Relaxed structures: CdHfO3

Biaxial strain was applied to CdHfO3 in the (10-10) plane. Positive strain is tensile. Indices refer to the conventional cell of the ordered crystal (R-3). The atoms and the rest of the lattice relaxed, so that the only stress is the imposed one.

CdHfO3 (R-3), relaxed in HSE06 (our DFT code):
{"group": "R-3", "cell": {"a": 5.519, "c": 14.992}, "sites": [["Cd", "6c", 0, 0, 0.1356], ["Hf", "6c", 0, 0, 0.349], ["O", "18f", 0.0208, 0.6371, 0.9239]]}

CdHfO3 (R-3), relaxed in vdW-DF3-opt1 (Quantum ESPRESSO):
{"group": "R-3", "cell": {"a": 5.523, "c": 14.884}, "sites": [["Cd", "6c", 0, 0, 0.1348], ["Hf", "6c", 0, 0, 0.3491], ["O", "18f", 0.0209, 0.6363, 0.9234]]}

CdHfO3 (R-3), +0.8% biaxial strain in the (10-10) plane, relaxed in HSE06 (our DFT code):
{"group": "P-1", "cell": {"a": 5.501, "b": 5.501, "c": 5.959, "alpha": 90.69, "beta": 117.39, "gamma": 119.25}, "sites": [["Cd", "2i", 0.2722, 0.1383, 0.4078], ["Hf", "2i", 0.3018, 0.652, 0.9541], ["O", "2i", 0.1698, 0.713, 0.2272], ["O", "2i", 0.2332, 0.9457, 0.7739], ["O", "2i", 0.4843, 0.5385, 0.7714]]}

CdHfO3 (R-3), +0.8% biaxial strain in the (10-10) plane, relaxed in PBEsol (our DFT code):
{"group": "P-1", "cell": {"a": 5.484, "b": 5.486, "c": 5.92, "alpha": 90.65, "beta": 117.56, "gamma": 119.23}, "sites": [["Cd", "2i", 0.2729, 0.1385, 0.4085], ["Hf", "2i", 0.3002, 0.6513, 0.9519], ["O", "2i", 0.1716, 0.7137, 0.2291], ["O", "2i", 0.2323, 0.946, 0.772], ["O", "2i", 0.4837, 0.5382, 0.7698]]}

CdHfO3 (R-3), +0.8% biaxial strain in the (10-10) plane, relaxed in r2SCAN (our DFT code):
{"group": "P-1", "cell": {"a": 5.498, "b": 5.499, "c": 5.948, "alpha": 90.62, "beta": 117.52, "gamma": 119.24}, "sites": [["Cd", "2i", 0.2736, 0.1387, 0.4095], ["Hf", "2i", 0.3003, 0.6513, 0.952], ["O", "2i", 0.1709, 0.7126, 0.2286], ["O", "2i", 0.2329, 0.9456, 0.7723], ["O", "2i", 0.4832, 0.5382, 0.7704]]}

CdHfO3 (R-3), +1.6% biaxial strain in the (10-10) plane, relaxed in HSE06 (our DFT code):
{"group": "P-1", "cell": {"a": 5.484, "b": 5.485, "c": 5.988, "alpha": 91.47, "beta": 116.94, "gamma": 118.5}, "sites": [["Cd", "2i", 0.2674, 0.136, 0.4083], ["Hf", "2i", 0.3023, 0.6538, 0.9554], ["O", "2i", 0.1701, 0.4586, 0.2236], ["O", "2i", 0.2346, 0.2873, 0.7707], ["O", "2i", 0.4872, 0.9403, 0.7742]]}

CdHfO3 (R-3), +1.6% biaxial strain in the (10-10) plane, relaxed in PBEsol (our DFT code):
{"group": "P-1", "cell": {"a": 5.466, "b": 5.467, "c": 5.951, "alpha": 91.37, "beta": 117.18, "gamma": 118.46}, "sites": [["Cd", "2i", 0.2738, 0.1411, 0.4096], ["Hf", "2i", 0.3, 0.6525, 0.9531], ["O", "2i", 0.1681, 0.7135, 0.2279], ["O", "2i", 0.2341, 0.9472, 0.7743], ["O", "2i", 0.483, 0.5364, 0.7694]]}

CdHfO3 (R-3), +1.6% biaxial strain in the (10-10) plane, relaxed in r2SCAN (our DFT code):
{"group": "P-1", "cell": {"a": 5.48, "b": 5.482, "c": 5.981, "alpha": 91.29, "beta": 117.18, "gamma": 118.49}, "sites": [["Cd", "2i", 0.2746, 0.1412, 0.4106], ["Hf", "2i", 0.3001, 0.6524, 0.9531], ["O", "2i", 0.1677, 0.7124, 0.2274], ["O", "2i", 0.2346, 0.9467, 0.7745], ["O", "2i", 0.4827, 0.5367, 0.7702]]}

CdHfO3 (R-3), +2.4% biaxial strain in the (10-10) plane, relaxed in HSE06 (our DFT code):
{"group": "P-1", "cell": {"a": 5.467, "b": 5.471, "c": 6.013, "alpha": 92.39, "beta": 116.35, "gamma": 117.78}, "sites": [["Cd", "2i", 0.2646, 0.1368, 0.408], ["Hf", "2i", 0.3028, 0.6553, 0.9571], ["O", "2i", 0.1675, 0.4577, 0.2207], ["O", "2i", 0.2368, 0.2875, 0.7696], ["O", "2i", 0.4895, 0.9377, 0.7761]]}

CdHfO3 (R-3), +2.4% biaxial strain in the (10-10) plane, relaxed in PBEsol (our DFT code):
{"group": "P-1", "cell": {"a": 5.449, "b": 5.45, "c": 5.981, "alpha": 92.13, "beta": 116.76, "gamma": 117.72}, "sites": [["Cd", "2i", 0.2737, 0.1434, 0.4101], ["Hf", "2i", 0.3, 0.6537, 0.9545], ["O", "2i", 0.1642, 0.7135, 0.2265], ["O", "2i", 0.236, 0.9481, 0.7769], ["O", "2i", 0.4823, 0.5343, 0.7688]]}

CdHfO3 (R-3), +2.4% biaxial strain in the (10-10) plane, relaxed in r2SCAN (our DFT code):
{"group": "P-1", "cell": {"a": 5.464, "b": 5.465, "c": 6.012, "alpha": 92.02, "beta": 116.79, "gamma": 117.74}, "sites": [["Cd", "2i", 0.2748, 0.1435, 0.4113], ["Hf", "2i", 0.3, 0.6535, 0.9544], ["O", "2i", 0.1641, 0.7123, 0.2261], ["O", "2i", 0.2363, 0.9476, 0.7768], ["O", "2i", 0.482, 0.5348, 0.7698]]}

CdHfO3 (R-3), +2.4% biaxial strain in the (10-10) plane, relaxed in vdW-DF3-opt1 (Quantum ESPRESSO):
{"group": "P-1", "cell": {"a": 5.467, "b": 5.469, "c": 5.993, "alpha": 92.07, "beta": 116.87, "gamma": 117.71}, "sites": [["Cd", "2i", 0.2727, 0.1429, 0.4079], ["Hf", "2i", 0.3012, 0.6544, 0.9562], ["O", "2i", 0.1636, 0.712, 0.2261], ["O", "2i", 0.2369, 0.948, 0.777], ["O", "2i", 0.4818, 0.5344, 0.7697]]}

CdHfO3 (R-3), +2.4% biaxial strain in the (10-10) plane, other dimensions held, relaxed in HSE06 (our DFT code):
{"group": "P-1", "cell": {"a": 5.553, "b": 5.553, "c": 6.029, "alpha": 62.93, "beta": 62.93, "gamma": 61.18}, "sites": [["Cd", "2i", 0.1383, 0.1343, 0.5942], ["Hf", "2i", 0.3466, 0.3459, 0.9577], ["O", "2i", 0.0531, 0.4577, 0.7774], ["O", "2i", 0.2893, 0.9429, 0.2235], ["O", "2i", 0.4607, 0.7097, 0.774]]}

CdHfO3 (R-3), +2.4% biaxial strain in the (10-10) plane, other dimensions held, relaxed in PBEsol (our DFT code):
{"group": "P-1", "cell": {"a": 5.538, "b": 5.538, "c": 5.988, "alpha": 62.81, "beta": 62.81, "gamma": 61.18}, "sites": [["Cd", "2i", 0.1391, 0.1349, 0.5919], ["Hf", "2i", 0.3474, 0.3467, 0.9553], ["O", "2i", 0.0529, 0.4588, 0.7756], ["O", "2i", 0.2884, 0.9425, 0.2253], ["O", "2i", 0.4612, 0.7107, 0.7722]]}

CdHfO3 (R-3), +2.4% biaxial strain in the (10-10) plane, other dimensions held, relaxed in r2SCAN (our DFT code):
{"group": "P-1", "cell": {"a": 5.551, "b": 5.551, "c": 6.015, "alpha": 62.88, "beta": 62.88, "gamma": 61.18}, "sites": [["Cd", "2i", 0.1392, 0.1353, 0.591], ["Hf", "2i", 0.3475, 0.3468, 0.9551], ["O", "2i", 0.0533, 0.4592, 0.7758], ["O", "2i", 0.2895, 0.9424, 0.2249], ["O", "2i", 0.4614, 0.7098, 0.7728]]}
